Relaxed structures: Au4Sn2Sb

In Au4Sn2Sb, one Au atom in 16 (7-fold site) was replaced by Ga or Ag. All runs used one cell of 28 atoms, in which the atoms and the lattice relaxed.

Au4Sn2Sb (P21/m), relaxed in r2SCAN:
{"group": "P2_1/m", "cell": {"a": 6.477, "b": 5.653, "c": 8.721, "beta": 105.78}, "sites": [["Au", "2e", 0.0253, 0.75, 0.3503], ["Au", "2e", 0.2313, 0.25, 0.0632], ["Au", "4f", 0.3595, 0.0031, 0.809], ["Sb", "2e", 0.433, 0.75, 0.5478], ["Sn", "2e", 0.0521, 0.25, 0.3262], ["Sn", "2e", 0.2166, 0.75, 0.0835]]}

Au4Sn2Sb (P21/m), relaxed in PBEsol:
{"group": "P2_1/m", "cell": {"a": 6.454, "b": 5.641, "c": 8.542, "beta": 106.42}, "sites": [["Au", "2e", 0.0175, 0.75, 0.3478], ["Au", "2e", 0.2339, 0.25, 0.064], ["Au", "4f", 0.3637, 0.0024, 0.8115], ["Sb", "2e", 0.4313, 0.75, 0.5446], ["Sn", "2e", 0.0518, 0.25, 0.3288], ["Sn", "2e", 0.2143, 0.75, 0.0849]]}

Au4Sn2Sb (P21/m), relaxed in HSE06:
{"group": "P2_1/m", "cell": {"a": 6.546, "b": 5.668, "c": 8.628, "beta": 107.18}, "sites": [["Au", "2e", 0.0188, 0.75, 0.3466], ["Au", "2e", 0.2303, 0.25, 0.0604], ["Au", "4f", 0.3655, 0.0018, 0.8091], ["Sb", "2e", 0.4312, 0.75, 0.5411], ["Sn", "2e", 0.0491, 0.25, 0.3246], ["Sn", "2e", 0.2181, 0.75, 0.0843]]}

Ga substituting for Au (7-fold site) in Au4Sn2Sb (P21/m), 1 in 16, relaxed in r2SCAN:
28
Lattice="-6.4748 5.6952 0.0465 -6.4748 -5.6952 0.0465 4.0816 0 8.304" pbc="T T T"
Au -5.132 -4.272 0.559
Au -5.132 1.425 0.559
Sn -5.246 4.271 0.719
Sn -5.302 -1.424 0.761
Au -2.801 -2.828 1.583
Au -2.801 -0.019 1.583
Au -2.757 2.867 1.607
Au -9.231 -0.02 1.653
Sn -0.44 1.377 2.734
Sn -6.915 1.471 2.78
Ga -7.329 -1.424 2.932
Au -0.665 -1.424 2.889
Sb -3.877 -4.271 3.793
Sb -3.877 1.424 3.793
Sb -4.973 4.271 4.623
Sb -4.925 -1.424 4.661
Au -8.189 1.43 5.506
Au -1.714 1.418 5.46
Sn -1.951 -1.424 5.554
Sn -8.381 -1.424 5.686
Au -6.067 -2.877 6.802
Au -6.067 0.03 6.802
Au 0.386 0.002 6.768
Au -6.089 2.845 6.815
Sn -3.609 -4.273 7.672
Sn -3.609 1.425 7.672
Au -3.73 -1.424 7.776
Au -3.727 4.271 7.813

Ga substituting for Au (7-fold site) in Au4Sn2Sb (P21/m), 1 in 16, relaxed in PBEsol:
28
Lattice="-6.4624 5.686 0.0635 -6.4624 -5.686 0.0635 4.0502 0 8.0752" pbc="T T T"
Au -5.116 -4.261 0.55
Au -5.116 1.418 0.55
Sn -5.23 4.264 0.735
Sn -5.3 -1.421 0.768
Au -2.827 -2.829 1.541
Au -2.827 -0.014 1.541
Au -2.779 2.848 1.541
Au -9.241 -0.005 1.604
Sn -0.45 1.375 2.697
Au -0.712 -1.421 2.77
Sn -6.912 1.468 2.761
Ga -7.423 -1.421 2.893
Sb -3.867 -4.275 3.743
Sb -3.867 1.432 3.743
Sb -4.949 -1.421 4.467
Sb -4.982 4.264 4.462
Sn -1.956 -1.421 5.384
Au -8.141 1.423 5.418
Au -1.679 1.42 5.355
Sn -8.382 -1.421 5.595
Au -6.037 -2.864 6.644
Au -6.037 0.021 6.644
Au 0.393 -0.007 6.596
Au -6.07 2.85 6.66
Sn -3.617 -4.269 7.466
Sn -3.617 1.426 7.466
Au -3.747 -1.421 7.588
Au -3.756 4.264 7.65

Ga substituting for Au (7-fold site) in Au4Sn2Sb (P21/m), 1 in 16, relaxed in HSE06:
28
Lattice="-6.5337 5.7254 0.0917 -6.5337 -5.7254 0.0917 4.0594 0 8.1172" pbc="T T T"
Au -5.188 -4.288 0.545
Au -5.188 1.426 0.545
Sn -5.267 4.294 0.746
Sn -5.349 -1.431 0.782
Au -2.885 -2.853 1.582
Au -2.885 -0.01 1.582
Au -2.827 2.871 1.588
Au -9.361 -0.008 1.68
Sn -0.47 1.38 2.693
Au -0.715 -1.431 2.771
Sn -7.004 1.483 2.785
Ga -7.484 -1.431 2.952
Sb -3.938 -4.306 3.808
Sb -3.938 1.443 3.808
Sb -4.991 -1.431 4.536
Sb -5.043 4.294 4.492
Sn -1.981 -1.431 5.43
Au -1.742 1.43 5.417
Au -8.276 1.432 5.509
Sn -8.498 -1.431 5.693
Au 0.383 -0.009 6.619
Au -6.125 -2.884 6.705
Au -6.125 0.021 6.705
Au -6.15 2.872 6.711
Sn -3.718 -4.299 7.557
Sn -3.718 1.436 7.557
Au -3.809 -1.431 7.661
Au -3.821 4.294 7.747

Ag substituting for Au (7-fold site) in Au4Sn2Sb (P21/m), 1 in 16, relaxed in r2SCAN:
28
Lattice="-6.4763 5.6598 0.0081 -6.4763 -5.6598 0.0081 4.1303 0 8.3973" pbc="T T T"
Au -5.13 -4.256 0.533
Au -5.13 1.427 0.533
Sn -5.207 -1.415 0.653
Sn -5.262 4.245 0.724
Au -2.777 -2.814 1.612
Au -9.256 -0.013 1.619
Au -2.777 -0.016 1.612
Au -2.779 2.843 1.611
Sn -6.913 1.445 2.739
Sn -0.437 1.385 2.731
Ag -7.179 -1.415 2.923
Au -0.654 -1.415 2.951
Sb -3.86 -4.253 3.805
Sb -3.86 1.423 3.805
Sb -4.949 -1.415 4.58
Sb -4.969 4.245 4.632
Au -1.676 1.424 5.449
Au -8.152 1.406 5.457
Sn -1.982 -1.415 5.646
Sn -8.398 -1.415 5.76
Au -6.017 -2.847 6.795
Au -6.017 0.017 6.795
Au 0.413 0.018 6.806
Au -6.064 2.812 6.814
Sn -3.55 -4.244 7.686
Sn -3.55 1.414 7.686
Au -3.678 -1.415 7.932
Au -3.705 4.245 7.9

Ag substituting for Au (7-fold site) in Au4Sn2Sb (P21/m), 1 in 16, relaxed in PBEsol:
28
Lattice="-6.4638 5.6432 0.0337 -6.4638 -5.6432 0.0337 4.0888 0 8.1587" pbc="T T T"
Au -5.107 -4.238 0.537
Au -5.107 1.416 0.537
Sn -5.242 -1.411 0.71
Sn -5.273 4.232 0.731
Au -2.8 -2.812 1.557
Au -9.273 -0.008 1.595
Au -2.8 -0.01 1.557
Au -2.809 2.829 1.561
Sn -6.916 1.43 2.712
Sn -0.452 1.391 2.678
Ag -7.225 -1.411 2.861
Au -0.715 -1.411 2.851
Sb -3.863 -4.234 3.757
Sb -3.863 1.413 3.757
Sb -4.969 -1.411 4.444
Sb -4.977 4.232 4.484
Au -1.644 1.417 5.337
Au -8.108 1.405 5.37
Sn -1.975 -1.411 5.496
Sn -8.394 -1.411 5.591
Au 0.417 0.009 6.641
Au -6.013 -2.833 6.662
Au -6.013 0.011 6.662
Au -6.047 2.812 6.675
Sn -3.559 -4.232 7.488
Sn -3.559 1.41 7.488
Au -3.721 -1.411 7.729
Au -3.738 4.232 7.692

Ag substituting for Au (7-fold site) in Au4Sn2Sb (P21/m), 1 in 16, relaxed in HSE06:
28
Lattice="-6.5532 5.6768 0.0683 -6.5532 -5.6768 0.0683 4.101 0 8.2004" pbc="T T T"
Au -5.196 -4.262 0.543
Au -5.196 1.424 0.543
Sn -5.3 -1.419 0.72
Sn -5.32 4.258 0.773
Au -2.867 -2.831 1.601
Au -2.867 -0.008 1.601
Au -2.866 2.843 1.6
Au -9.419 -0.005 1.669
Sn -0.484 1.385 2.667
Sn -7.037 1.453 2.735
Ag -7.329 -1.419 2.937
Au -0.727 -1.419 2.867
Sb -3.939 -4.264 3.821
Sb -3.939 1.426 3.821
Sb -5.023 -1.419 4.489
Sb -5.064 4.258 4.528
Au -1.707 1.432 5.386
Au -8.26 1.406 5.454
Sn -2.032 -1.419 5.568
Sn -8.545 -1.419 5.767
Au -6.115 -2.85 6.72
Au -6.115 0.011 6.72
Au 0.397 0.006 6.673
Au -6.156 2.832 6.742
Sn -3.67 -4.255 7.561
Sn -3.67 1.417 7.561
Au -3.805 -1.419 7.832
Au -3.826 4.258 7.82
